Computed properties of SrCa3Ge2 (Pmc21)

The starting structure is a calculated one from the Alexandria database (agm005602886).

Structure relaxed by HSE06 in the program VASP. Also run on that structure: LAK (VASP). Relaxed separately: r2SCAN (VASP) and the machine-learned potential PET-OMat-S+D3(BJ).

Computing times, on virtual CPUs of a shared AMD EPYC server
Method | k-points | One run
HSE06 (VASP) | 3×2×2 | 8.3 min on 16 CPUs
r2SCAN (VASP) | 6×3×4 | 3.6 min on 8 CPUs
LAK (VASP) | 6×3×4 | 37 min on 2 CPUs
B3PW91 (VASP) | 3×2×2 | 4.7 min on 16 CPUs
PET-OMat-S+D3(BJ) | n/a | under 1 s on 1 CPU
One run is the wall time to compute the 12-atom cell from scratch, at fixed geometry with those k-points, plus any analysis of its bands, orbitals and charges, which differs between methods. Semilocal runs correct the energies, forces and stresses of HSE06 (VASP) for a coarse k-mesh, and a single run's time leaves them out.

The HSE06 k-mesh is coarse, which can put its gap about 0.1 eV off. A review of the runs doubts the band gap from N12 (VASP), as the k-points may have missed a band edge, or a crossing of bands.

Band gap (eV): HSE06 gives 0.83, r2SCAN gives 0.69, LAK gives 0.70
Formation energy (eV/atom): HSE06 gives −0.641, r2SCAN gives −0.717, PET-OMat-S+D3(BJ) gives −0.660
Volume per atom (Å³): HSE06 gives 29.65, r2SCAN gives 29.28, PET-OMat-S+D3(BJ) gives 28.29
Bulk modulus (GPa): PET-OMat-S+D3(BJ) gives 36
Harmonic-mean electron mass (m_e): r2SCAN gives 0.254
Harmonic-mean hole mass (m_e): r2SCAN gives 0.40

In HSE06 the gap is direct; the valence edge is mainly Ge p and Ca d; the conduction edge is mainly Ca d and Sr d. N12 typically makes a semiconductor's gap 0.9 eV too narrow. N12 in the program VASP disagrees on the band gap, giving 0.03 eV. The hybrid B3PW91 in the program VASP disagrees on the band gap, giving 1.26 eV.

At 0 K, PET-OMat-S+D3(BJ) finds no imaginary vibration in a supercell of 48 atoms.

Orthorhombic, Pmc21 (No. 26), with a = 4.910 Å, b = 9.118 Å, c = 7.948 Å
Ca 2a (0, 0.671, 0.130), 2b (1/2, 0.181, 0.331), 2b (1/2, 0.575, 0.457)
Ge 2a (0, 0.357, 0.243), 2b (1/2, 0.147, 0.721)
Sr 2a (0, 0.071, 0.000)